Crystal record: Hg2SnPbAs4 (I-42m)

This crystal was modelled from Cd2SnGeAs4 (I-42m) by replacing Cd by Hg, then replacing Ge by Pb.

Our DFT code relaxed the cell in r2SCAN, with our DFT code's soft PAW datasets, plane waves to 500 eV, Gaussian smearing of 0.1 eV. A copy was also relaxed with the hybrid HSE06 (our DFT code), PBEsol (our DFT code) and the machine-learned potential SevenNet-0.

Computing times, on virtual CPUs of a shared AMD EPYC server
Method | k-points | One run
r2SCAN (our DFT code) | 8×8×8 | 2.3 min on 1 CPU
PBEsol (our DFT code) | 8×8×8 | 83 s on 1 CPU
TM (VASP) | 8×8×8 | not given
r2SCAN+SOC (our DFT code) | 8×8×8 | 91 s on 4 CPUs
HSE12s (our DFT code) | 7×7×7 | 65 s on 12 CPUs
HSE06 (our DFT code) | 7×7×7 | 72 s on 12 CPUs
SevenNet-0 | n/a | under 1 s on 1 CPU
One run is the wall time to compute the 8-atom cell from scratch, at fixed geometry with those k-points, plus any analysis of its bands, orbitals and charges, which differs between methods.

HSE06 tends to make a metal's bands too wide and its moments too large, so a GGA is often nearer to measurement. The density of states is a broadened average over interpolated bands, and can be 20% or more from the value at the Fermi level itself.

The crystal is tetragonal (I-42m). Its primitive cell in extended XYZ format, in Å:
8
Lattice="-3.0807 3.0807 6.1842 3.0807 -3.0807 6.1842 3.0807 3.0807 -6.1842" pbc="T T T"
Pb 0 0 6.184
As 1.588 -1.588 4.584
As 1.493 1.493 1.6
As -1.588 1.588 4.584
As 1.588 1.588 7.784
Hg 3.081 0 3.092
Hg 0 3.081 3.092
Sn 0 0 0

Formation energy (eV/atom): r2SCAN gives 0.019, HSE06 gives 0.010, PBEsol gives 0.083, SevenNet-0 gives 0.037
Volume per atom (Å³): r2SCAN gives 29.35, HSE06 gives 29.20, PBEsol gives 28.90, SevenNet-0 gives 31.18
Bulk modulus (GPa): HSE06 gives 53, PBEsol gives 53, SevenNet-0 gives 41
Density of states at E_F (states/eV per atom): r2SCAN gives 0.14, HSE06 gives 0.08, PBEsol gives 0.18
Shear modulus (GPa): HSE06 gives 24, PBEsol gives 18, SevenNet-0 gives 9
Debye temperature from elasticity (K): HSE06 gives 195, PBEsol gives 172, SevenNet-0 gives 124
Highest phonon at Γ (cm⁻¹): r2SCAN gives 213, HSE06 gives 220, PBEsol gives 210, SevenNet-0 gives 191

It has no band gap in r2SCAN. It has none in HSE12s or HSE06 either.

At 0 K, r2SCAN finds no imaginary vibration at the zone centre.